Crystal record: AlIn4GaSe6 (Cm)

AlIn4GaSe6 was modelled from In5GaSe6 (Cm; itself made from InSe by substitution) by replacing 20% of the In by Al in an ordered pattern.

How was it computed?
VASP relaxed the cell in HSE06+D3, with PBE PAW potentials (Al, Ga_d, Se, In_d), a 450 eV cutoff, Gaussian smearing of 0.02 eV, 25% exact exchange screened at 0.2 1/Å, and energies, forces and stresses corrected to twice the k-points along each axis by r2SCAN's change. A copy was also relaxed with r2SCAN+D3(BJ) (VASP).

Computing times, on virtual CPUs of a shared Intel Xeon server
Method | k-points | One run
HSE06+D3 (VASP) | 3×2×3 | 13 min on 16 CPUs
r2SCAN+D3(BJ) (VASP) | 6×3×6 | 4.1 min on 6 CPUs
One run is the wall time to compute the 12-atom cell from scratch, at fixed geometry with those k-points, plus any analysis of its bands, orbitals and charges, which differs between methods. Semilocal runs correct the energies, forces and stresses of HSE06+D3 (VASP) for a coarse k-mesh, and a single run's time leaves them out.

HSE06+D3 (VASP): In tests on layered crystals, this functional mostly had a layer's own lattice within 1%, but put the layers 2 to 3% too far apart. The HSE06+D3 k-mesh is coarse, which can put its gap about 0.1 eV off.

Where are the atoms?
The crystal is monoclinic (Cm). Its primitive cell in extended XYZ format, in Å:
12
Lattice="0.7416 -3.8582 0 -2.2891 -0.44 -8.4806 9.6877 3.8624 0.0427" pbc="T T T"
Ga -0.056 -0.011 -0.24
Se 2.165 0.416 -7.148
Se 4.484 0.862 -4.105
Se 6.047 -0.838 -7.314
Se 8.334 -0.399 -3.967
Se -0.981 -2.189 -7.529
Se 1.362 -1.739 -3.794
Al -0.057 -0.011 -2.767
In 3.768 -1.276 -2.756
In 1.419 -1.728 -8.466
In 6.715 1.291 -2.759
In 6.698 1.287 0.016

What does the calculation predict?
Method | Band gap (eV) | Formation energy (eV/atom) | Volume per atom (Å³)
HSE06+D3 | 1.56 | n/a | 28.41
r2SCAN+D3(BJ) | 1.12 | −0.686 | 27.90

In HSE06+D3 the gap is direct; the valence edge is mainly Se p. Rev-vdW-DF2 in the program VASP disagrees on the band gap, giving 0.44 eV. Local-orbital LDA in the program SIESTA disagrees on the band gap, giving 0.59 eV.

What is known of its stability?
At 0 K, the machine-learned potential PET-OMAD-S+D3(BJ) finds no imaginary vibration in a supercell of 24 atoms.